Relaxed structures: Si3N4

In Si3N4, every Si atom was replaced by Ge, Sn or Hf. Each began in the structure of Si3N4, and the atoms and the lattice relaxed within its symmetry.

Hf3N4 (Fd-3m), relaxed in PBEsol (Quantum ESPRESSO):
{"group": "Fd-3m", "origin": 2, "cell": {"a": 9.021}, "sites": [["Hf", "8b", 0.125, 0.125, 0.625], ["Hf", "16c", 0, 0, 0], ["N", "32e", 0.0079, 0.0079, 0.2421]]}
